Crystal record: Nb3P (I-42m)

This crystal was modelled from Mo3P (I-42m) by replacing Mo by Nb.

We optimised the atoms and lattice with plane-wave PBEsol, keeping the symmetry. For comparison we relaxed it with the machine-learned potential PET-OMat-S and r2SCAN.

Computing times, on virtual CPUs of a shared Intel Xeon (Granite Rapids) server
Method | k-points | One run
PBEsol | 6×6×6 | 4.7 min on 1 CPU
r2SCAN | 6×6×6 | 2.4 min on 1 CPU
PET-OMat-S | n/a | under 1 s on 1 CPU
One run is the wall time to compute the 16-atom cell from scratch, at fixed geometry with those k-points, plus any analysis of its bands, orbitals and charges, which differs between methods.

A machine-learned potential finds that this structure, once disturbed, distorts and gains at least 7 meV per atom. The density of states is a broadened average over interpolated bands, and can be 20% or more from the value at the Fermi level itself. The formation energy's elemental references include orthorhombic P.

Method | Formation energy (eV/atom) | Volume per atom (Å³) | Bulk modulus (GPa) | Density of states within 0.4 eV of E_F (states/eV per atom)
PBEsol | −0.679 | 16.09 | n/a | 0.84
PET-OMat-S | −0.629 | 16.68 | 191 | n/a
r2SCAN | −0.683 | 16.48 | n/a | 0.78

It has no band gap in PBEsol, and the states at the Fermi level are mainly Nb d.

At 0 K, PET-OMat-S finds it unstable, with imaginary vibration at the zone centre (down to 57i cm⁻¹).

data_Nb3P
_symmetry_space_group_name_H-M 'I-42m'
_symmetry_Int_Tables_number 121
_cell_length_a 10.19
_cell_length_b 10.19
_cell_length_c 4.959
_cell_angle_alpha 90
_cell_angle_beta 90
_cell_angle_gamma 90
loop_
_atom_site_label
_atom_site_fract_x
_atom_site_fract_y
_atom_site_fract_z
P1 0.2089 0.5 0
Nb1 0.2025 0.2025 0.263
Nb2 0 0.3587 0
Nb3 0.0912 0.0912 0.7594